Relaxed structures: LaCuOSe

One point defect at a time was put into LaCuOSe: Cu-on-Se antisite; La vacancy. The perfect cell has 32 atoms. Its lattice was held, and the atoms relaxed.

A neutral Cu-on-Se antisite in LaCuOSe (P4/nmm), 32-atom cell, spin-polarized, relaxed in r2SCAN (VASP):
{"group": "I4mm", "cell": {"a": 8.109, "c": 17.629}, "sites": [["Cu", "2a", 0, 0, 0.4189], ["Cu", "8d", 0, 0.2422, 0.4945], ["Cu", "8d", 0, 0.2482, 0.0016], ["La", "2a", 0, 0, 0.1816], ["La", "2a", 0, 0, 0.6794], ["La", "4b", 0, 0.5, 0.1811], ["La", "8c", 0.2487, 0.2487, 0.8214], ["O", "8d", 0, 0.2489, 0.2517], ["O", "8d", 0, 0.25, 0.7499], ["Se", "2a", 0, 0, 0.9166], ["Se", "4b", 0, 0.5, 0.418], ["Se", "8c", 0.2476, 0.2476, 0.5822]]}

A neutral Cu-on-Se antisite in LaCuOSe (P4/nmm), 32-atom cell, spin-polarized, relaxed in PBEsol (VASP):
{"group": "I4mm", "cell": {"a": 8.034, "c": 17.285}, "sites": [["Cu", "2a", 0, 0, 0.4185], ["Cu", "8d", 0, 0.2454, 0.496], ["Cu", "8d", 0, 0.2489, 0.0012], ["La", "2a", 0, 0, 0.1804], ["La", "2a", 0, 0, 0.678], ["La", "4b", 0, 0.5, 0.1799], ["La", "8c", 0.2488, 0.2488, 0.8224], ["O", "8d", 0, 0.249, 0.2515], ["O", "8d", 0, 0.2499, 0.7497], ["Se", "2a", 0, 0, 0.9157], ["Se", "4b", 0, 0.5, 0.4164], ["Se", "8c", 0.2478, 0.2478, 0.5829]]}

A neutral La vacancy in LaCuOSe (P4/nmm), 32-atom cell, relaxed in r2SCAN (VASP):
{"group": "I4mm", "cell": {"a": 8.109, "c": 17.629}, "sites": [["Cu", "8d", 0, 0.247, 0.5008], ["Cu", "8d", 0, 0.2473, 0.0013], ["La", "2a", 0, 0, 0.1779], ["La", "4b", 0, 0.5, 0.1822], ["La", "8c", 0.2464, 0.2464, 0.8135], ["O", "8d", 0, 0.2443, 0.2454], ["O", "8d", 0, 0.2741, 0.758], ["Se", "2a", 0, 0, 0.4191], ["Se", "2a", 0, 0, 0.9192], ["Se", "4b", 0, 0.5, 0.4229], ["Se", "8c", 0.2491, 0.2491, 0.5796]]}

A neutral La vacancy in LaCuOSe (P4/nmm), 32-atom cell, relaxed in PBEsol (VASP):
{"group": "I4mm", "cell": {"a": 8.034, "c": 17.285}, "sites": [["Cu", "8d", 0, 0.2471, 0.0016], ["Cu", "8d", 0, 0.2473, 0.5003], ["La", "2a", 0, 0, 0.1764], ["La", "4b", 0, 0.5, 0.181], ["La", "8c", 0.2466, 0.2466, 0.8148], ["O", "8d", 0, 0.2445, 0.2457], ["O", "8d", 0, 0.2725, 0.7575], ["Se", "2a", 0, 0, 0.4175], ["Se", "2a", 0, 0, 0.9179], ["Se", "4b", 0, 0.5, 0.4212], ["Se", "8c", 0.2483, 0.2483, 0.5813]]}
